Relaxed structures: MgCd2O3

Films of MgCd2O3 with (010) faces were cut to different thicknesses. Each has the bulk's composition, and bare surfaces. Indices refer to the conventional cell of the ordered crystal (Cc). On the cubic axes of the simpler crystal in which Mg and Cd aren't told apart, (010) is of the type {110}. The in-plane lattice was held at the bulk's, and all atoms relaxed.

MgCd2O3 (Cc), relaxed in HSE06:
{"group": "Cc", "cell": {"a": 5.976, "b": 10.442, "c": 5.941, "beta": 108.75}, "sites": [["Cd", "4a", 0.0019, 0.2435, 0.4985], ["Cd", "4a", 0.4967, 0.0839, 0.4984], ["Mg", "4a", 0.4995, 0.4203, 0.4994], ["O", "4a", 0.109, 0.0683, 0.3526], ["O", "4a", 0.117, 0.2353, 0.888], ["O", "4a", 0.1512, 0.4147, 0.3876]]}

MgCd2O3 (Cc), relaxed in PBEsol:
{"group": "Cc", "cell": {"a": 5.962, "b": 10.418, "c": 5.931, "beta": 108.79}, "sites": [["Cd", "4a", 0.0023, 0.2435, 0.4983], ["Cd", "4a", 0.496, 0.0838, 0.4981], ["Mg", "4a", 0, 0.08, 0.0002], ["O", "4a", 0.109, 0.0683, 0.3531], ["O", "4a", 0.1172, 0.236, 0.8877], ["O", "4a", 0.1506, 0.4146, 0.3872]]}

MgCd2O3 (Cc), relaxed in r2SCAN+rVV10:
{"group": "Cc", "cell": {"a": 5.941, "b": 10.439, "c": 5.894, "beta": 108.3}, "sites": [["Cd", "4a", 0.0024, 0.243, 0.498], ["Cd", "4a", 0.4957, 0.084, 0.4979], ["Mg", "4a", 0.4995, 0.4204, 0.4995], ["O", "4a", 0.1083, 0.0674, 0.3515], ["O", "4a", 0.1171, 0.235, 0.8892], ["O", "4a", 0.1521, 0.4145, 0.3884]]}

The (010) surface of MgCd2O3 (Cc), 5.2 Å film, relaxed in HSE06:
12
Lattice="5.9424 0.0045 0 -1.9211 5.6588 0 0 0 16.786" pbc="T T F"
O 1.787 0.698 6.627
O 3.944 3.742 6.638
Cd 2.177 2.707 6.739
Mg -1.83 5.592 6.833
O 4.99 0.694 8.261
Cd 2.936 0.023 8.39
Cd 4.947 2.854 8.396
O 1.058 3.521 8.525
Mg 2.101 2.764 9.953
Cd -1.755 5.534 10.047
O 1.934 0.91 10.148
O 3.798 3.529 10.159

The (010) surface of MgCd2O3 (Cc), 5.2 Å film, relaxed in PBEsol:
12
Lattice="5.9313 0.0003 0 -1.9215 5.6441 0 0 0 16.786" pbc="T T F"
O 1.792 0.682 6.601
O 3.948 3.723 6.613
Cd 2.195 2.68 6.79
Mg -1.847 5.589 6.818
O 4.967 0.698 8.257
Cd 2.913 0.034 8.39
Cd 4.918 2.856 8.396
O 1.041 3.52 8.529
Mg 2.079 2.767 9.968
Cd -1.732 5.502 9.996
O 1.943 0.901 10.173
O 3.797 3.504 10.185

The (010) surface of MgCd2O3 (Cc), 5.2 Å film, relaxed in r2SCAN:
12
Lattice="5.9244 0.0134 0 -1.9069 5.6545 0 0 0 16.786" pbc="T T F"
O 1.788 0.691 6.604
O 3.947 3.747 6.621
Cd 2.179 2.704 6.771
Mg -1.826 5.594 6.795
O 4.976 0.703 8.237
Cd 2.918 0.032 8.388
Cd 4.927 2.866 8.398
O 1.06 3.523 8.549
Mg 2.089 2.774 9.991
Cd -1.737 5.525 10.015
O 1.939 0.913 10.165
O 3.796 3.525 10.182

The (010) surface of MgCd2O3 (Cc), 5.2 Å film, relaxed in r2SCAN+rVV10:
12
Lattice="5.8978 0.0192 0 -1.8926 5.6359 0 0 0 16.786" pbc="T T F"
O 1.787 0.688 6.596
O 3.938 3.736 6.616
Cd 2.165 2.702 6.783
Mg -1.815 5.577 6.778
O 4.956 0.706 8.227
Cd 2.9 0.038 8.387
Cd 4.903 2.866 8.399
O 1.061 3.514 8.559
Mg 2.081 2.769 10.007
Cd -1.73 5.51 10.003
O 1.935 0.908 10.17
O 3.79 3.515 10.19

The (010) surface of MgCd2O3 (Cc), 10.4 Å film, relaxed in HSE06:
24
Lattice="5.9424 0.0045 0 -1.9211 5.6588 0 0 0 21.9945" pbc="T T F"
O 1.798 0.69 6.576
O 3.98 3.74 6.679
Cd 2.215 2.69 6.785
Mg -1.816 5.594 6.832
O 4.985 0.701 8.235
Cd 1.008 5.643 8.303
Cd -0.957 2.872 8.411
O 1.124 3.493 8.538
O 1.968 0.861 10.102
Cd 3.976 5.653 10.138
Mg 1.997 2.833 10.18
O 3.888 3.458 10.269
O 0.917 3.456 11.726
Mg 4.969 2.835 11.814
O 4.939 0.863 11.892
Cd 1.005 5.651 11.856
O 4.095 3.495 13.456
Cd 2.014 2.874 13.583
Cd 3.979 5.645 13.692
O 2.014 0.699 13.76
Cd -0.756 2.687 15.21
Mg 1.155 5.596 15.163
O 1.008 3.738 15.315
O 4.769 0.692 15.418

The (010) surface of MgCd2O3 (Cc), 10.4 Å film, relaxed in PBEsol:
24
Lattice="5.9313 0.0003 0 -1.9215 5.6441 0 0 0 21.9945" pbc="T T F"
O 1.805 0.67 6.556
O 3.992 3.723 6.659
Cd 2.253 2.65 6.829
Mg -1.831 5.591 6.84
O 4.955 0.71 8.244
Cd 0.982 5.623 8.311
Cd -0.958 2.884 8.415
O 1.124 3.48 8.539
O 1.951 0.855 10.103
Cd 3.946 5.638 10.135
Mg 1.994 2.828 10.186
O 3.88 3.451 10.267
O 0.914 3.45 11.728
Mg 4.959 2.828 11.809
O 4.916 0.856 11.892
Cd 0.98 5.637 11.86
O 4.09 3.48 13.455
Cd 2.008 2.884 13.579
Cd 3.948 5.623 13.684
O 1.989 0.71 13.75
Cd -0.713 2.65 15.165
Mg 1.135 5.591 15.155
O 1.026 3.723 15.336
O 4.771 0.67 15.438

The (010) surface of MgCd2O3 (Cc), 10.4 Å film, relaxed in r2SCAN:
24
Lattice="5.9244 0.0134 0 -1.9069 5.6545 0 0 0 21.9945" pbc="T T F"
O 1.797 0.683 6.55
O 3.989 3.749 6.656
Cd 2.234 2.679 6.796
Mg -1.815 5.6 6.802
O 4.965 0.715 8.216
Cd 0.999 5.641 8.303
Cd -0.949 2.88 8.409
O 1.138 3.49 8.544
O 1.957 0.867 10.104
Cd 3.957 5.657 10.124
Mg 1.998 2.834 10.186
O 3.88 3.46 10.271
O 0.918 3.454 11.724
Mg 4.96 2.841 11.809
O 4.919 0.874 11.89
Cd 0.995 5.65 11.87
O 4.1 3.497 13.45
Cd 2.013 2.887 13.586
Cd 3.961 5.647 13.692
O 2.002 0.708 13.778
Cd -0.728 2.672 15.199
Mg 1.148 5.607 15.192
O 1.027 3.743 15.338
O 4.759 0.689 15.444

The (010) surface of MgCd2O3 (Cc), 10.4 Å film, relaxed in r2SCAN+rVV10:
24
Lattice="5.8978 0.0192 0 -1.8926 5.6359 0 0 0 21.9945" pbc="T T F"
O 1.796 0.678 6.548
O 3.982 3.739 6.654
Cd 2.225 2.673 6.805
Mg -1.804 5.584 6.794
O 4.944 0.718 8.216
Cd 0.996 5.627 8.31
Cd -0.944 2.873 8.415
O 1.138 3.481 8.552
O 1.948 0.866 10.108
Cd 3.94 5.644 10.121
Mg 1.992 2.827 10.189
O 3.865 3.454 10.272
O 0.916 3.444 11.723
Mg 4.941 2.837 11.805
O 4.897 0.876 11.887
Cd 0.991 5.634 11.874
O 4.087 3.491 13.443
Cd 2.005 2.883 13.58
Cd 3.945 5.637 13.685
O 1.995 0.708 13.779
Cd -0.724 2.664 15.19
Mg 1.145 5.593 15.201
O 1.033 3.729 15.34
O 4.745 0.688 15.447

The (010) surface of MgCd2O3 (Cc), 15.6 Å film, relaxed in HSE06:
36
Lattice="5.9424 0.0045 0 -1.9211 5.6588 0 0 0 27.2031" pbc="T T F"
O 1.809 0.68 6.573
O 3.985 3.736 6.672
Cd 2.222 2.682 6.773
Mg -1.807 5.589 6.828
O 4.997 0.698 8.232
Cd 1.02 5.638 8.302
Cd -0.953 2.869 8.405
O 1.129 3.485 8.525
O 1.988 0.855 10.105
Cd 3.994 5.654 10.133
Mg 2.003 2.828 10.165
O 3.89 3.46 10.261
O 0.912 3.454 11.702
Mg 4.964 2.842 11.813
O 4.958 0.871 11.888
Cd 1.024 5.648 11.872
O 4.074 3.506 13.44
Cd 1.983 2.851 13.532
Cd 5.914 0.024 13.671
O 2.064 0.674 13.763
Cd 4.955 2.821 15.331
O 1.027 3.698 15.315
Mg 2.953 0.01 15.39
O 4.844 0.626 15.501
O 1.879 0.628 16.942
Mg 4.013 5.659 17.038
Cd 1.983 2.822 17.07
O 3.998 3.687 17.098
O 5.061 0.658 18.678
Cd 2.979 0.042 18.798
Cd 4.952 2.811 18.901
O 1.065 3.525 18.971
Mg 2.125 2.762 20.375
Cd -1.71 5.509 20.43
O 1.974 0.904 20.531
O 3.82 3.512 20.63

The (010) surface of MgCd2O3 (Cc), 15.6 Å film, relaxed in PBEsol:
36
Lattice="5.9313 0.0003 0 -1.9215 5.6441 0 0 0 27.2031" pbc="T T F"
O 1.819 0.656 6.556
O 3.997 3.715 6.66
Cd 2.261 2.638 6.825
Mg -1.819 5.584 6.841
O 4.97 0.706 8.246
Cd 0.999 5.613 8.313
Cd -0.954 2.88 8.42
O 1.13 3.469 8.532
O 1.977 0.847 10.108
Cd 3.97 5.64 10.133
Mg 2 2.821 10.177
O 3.882 3.454 10.268
O 0.909 3.445 11.71
Mg 4.953 2.839 11.821
O 4.94 0.867 11.889
Cd 1.01 5.631 11.874
O 4.058 3.499 13.447
Cd 1.97 2.849 13.539
Cd 5.896 0.027 13.664
O 2.053 0.677 13.756
Cd 4.936 2.809 15.329
O 1.013 3.689 15.315
Mg 2.948 0.017 15.382
O 4.836 0.623 15.493
O 1.877 0.632 16.935
Mg 4.005 5.643 17.026
Cd 1.965 2.818 17.07
O 3.982 3.67 17.095
O 5.057 0.647 18.671
Cd 2.972 0.058 18.783
Cd 4.925 2.791 18.89
O 1.043 3.528 18.957
Mg 2.108 2.762 20.362
Cd -1.666 5.46 20.378
O 1.993 0.893 20.543
O 3.824 3.478 20.647

The (010) surface of MgCd2O3 (Cc), 15.6 Å film, relaxed in r2SCAN:
36
Lattice="5.9244 0.0134 0 -1.9069 5.6545 0 0 0 27.2031" pbc="T T F"
O 1.81 0.67 6.539
O 3.993 3.744 6.647
Cd 2.241 2.668 6.78
Mg -1.804 5.594 6.794
O 4.978 0.712 8.209
Cd 1.014 5.632 8.293
Cd -0.947 2.878 8.403
O 1.142 3.48 8.526
O 1.981 0.86 10.097
Cd 3.979 5.66 10.114
Mg 2.003 2.828 10.167
O 3.88 3.465 10.262
O 0.912 3.449 11.696
Mg 4.953 2.851 11.809
O 4.942 0.885 11.88
Cd 1.023 5.644 11.871
O 4.071 3.512 13.435
Cd 1.976 2.858 13.537
Cd 5.891 0.037 13.666
O 2.063 0.678 13.768
Cd 4.939 2.823 15.332
O 1.027 3.706 15.323
Mg 2.944 0.018 15.394
O 4.827 0.629 15.507
O 1.871 0.631 16.941
Mg 4.012 5.662 17.036
Cd 1.971 2.827 17.089
O 3.99 3.694 17.106
O 5.058 0.659 18.677
Cd 2.969 0.058 18.8
Cd 4.93 2.812 18.91
O 1.062 3.533 18.994
Mg 2.111 2.774 20.41
Cd -1.675 5.489 20.423
O 1.984 0.91 20.556
O 3.818 3.504 20.664

The (010) surface of MgCd2O3 (Cc), 15.6 Å film, relaxed in r2SCAN+rVV10:
36
Lattice="5.8978 0.0192 0 -1.8926 5.6359 0 0 0 27.2031" pbc="T T F"
O 1.81 0.666 6.541
O 3.986 3.734 6.653
Cd 2.232 2.663 6.795
Mg -1.793 5.578 6.791
O 4.959 0.716 8.214
Cd 1.013 5.618 8.304
Cd -0.942 2.872 8.417
O 1.143 3.471 8.539
O 1.973 0.86 10.105
Cd 3.964 5.648 10.117
Mg 1.997 2.821 10.177
O 3.865 3.459 10.271
O 0.91 3.439 11.7
Mg 4.932 2.848 11.813
O 4.92 0.888 11.882
Cd 1.023 5.626 11.875
O 4.057 3.506 13.435
Cd 1.967 2.852 13.538
Cd 5.862 0.044 13.665
O 2.054 0.679 13.768
Cd 4.918 2.818 15.328
O 1.025 3.696 15.321
Mg 2.93 0.02 15.39
O 4.805 0.631 15.503
O 1.863 0.632 16.932
Mg 4 5.648 17.027
Cd 1.961 2.82 17.086
O 3.976 3.688 17.098
O 5.038 0.663 18.664
Cd 2.953 0.063 18.786
Cd 4.908 2.81 18.899
O 1.064 3.525 18.989
Mg 2.103 2.77 20.412
Cd -1.663 5.471 20.408
O 1.984 0.907 20.55
O 3.813 3.493 20.662
